Relaxed structures: YGa2

The outermost plane of Ga on both faces of a (11-20) film of YGa2 was replaced by Li, Si or Pb. The film has 18 atoms in its cell. They relaxed, at the in-plane lattice that an earlier step gave it.

A (11-20) film of YGa2, about 13 Å thick, relaxed in PBE (Quantum ESPRESSO):
18
Lattice="4.1182 0 0 0 7.3015 0 0 0 23.5818" pbc="T T F"
Ga 2.059 1.284 6.235
Ga 2.059 6.017 6.235
Y 0 3.651 6.557
Y 0 0 8.607
Ga 2.059 2.392 8.554
Ga 2.059 4.909 8.554
Ga 2.059 1.228 10.726
Y 0 3.651 10.723
Ga 2.059 6.074 10.726
Y 0 0 12.859
Ga 2.059 2.423 12.856
Ga 2.059 4.879 12.856
Ga 2.059 1.258 15.027
Y 0 3.651 14.975
Ga 2.059 6.043 15.027
Y 0 0 17.025
Ga 2.059 2.366 17.347
Ga 2.059 4.935 17.347

A (11-20) film of YGa2, about 13 Å thick, with Li for the outermost Ga, relaxed in PBE (Quantum ESPRESSO):
18
Lattice="4.1182 0 0 0 7.3015 0 0 0 24.1192" pbc="T T F"
Li 2.059 1.309 6.255
Li 2.059 5.993 6.255
Y 0 3.651 7.179
Ga 2.059 2.327 8.776
Ga 2.059 4.974 8.776
Y 0 0 9.005
Ga 2.059 1.227 11.007
Y 0 3.651 10.964
Ga 2.059 6.075 11.007
Ga 2.059 2.424 13.112
Ga 2.059 4.878 13.112
Y 0 0 13.155
Y 0 3.651 15.114
Ga 2.059 1.324 15.343
Ga 2.059 5.978 15.343
Y 0 0 16.94
Li 2.059 2.342 17.864
Li 2.059 4.959 17.864

A (11-20) film of YGa2, about 13 Å thick, with Si for the outermost Ga, relaxed in PBE (Quantum ESPRESSO):
18
Lattice="4.1182 0 0 0 7.3015 0 0 0 24.1192" pbc="T T F"
Si 2.059 1.228 6.727
Si 2.059 6.074 6.727
Y 0 3.651 6.892
Y 0 0 8.761
Ga 2.059 2.401 8.86
Ga 2.059 4.9 8.86
Ga 2.059 1.218 10.993
Y 0 3.651 11.004
Ga 2.059 6.084 10.993
Y 0 0 13.115
Ga 2.059 2.433 13.126
Ga 2.059 4.869 13.126
Ga 2.059 1.249 15.259
Ga 2.059 6.052 15.259
Y 0 3.651 15.358
Y 0 0 17.227
Si 2.059 2.423 17.392
Si 2.059 4.879 17.392

A (11-20) film of YGa2, about 13 Å thick, with Pb for the outermost Ga, relaxed in PBE (Quantum ESPRESSO):
18
Lattice="4.1182 0 0 0 7.3015 0 0 0 24.1192" pbc="T T F"
Pb 2.059 1.454 6.12
Pb 2.059 5.848 6.12
Y 0 3.651 7.098
Y 0 0 8.89
Ga 2.059 2.367 8.86
Ga 2.059 4.934 8.86
Ga 2.059 1.213 11.011
Y 0 3.651 10.977
Ga 2.059 6.089 11.011
Y 0 0 13.142
Ga 2.059 2.438 13.108
Ga 2.059 4.864 13.108
Y 0 3.651 15.229
Ga 2.059 1.284 15.259
Ga 2.059 6.018 15.259
Y 0 0 17.021
Pb 2.059 2.197 18
Pb 2.059 5.105 18
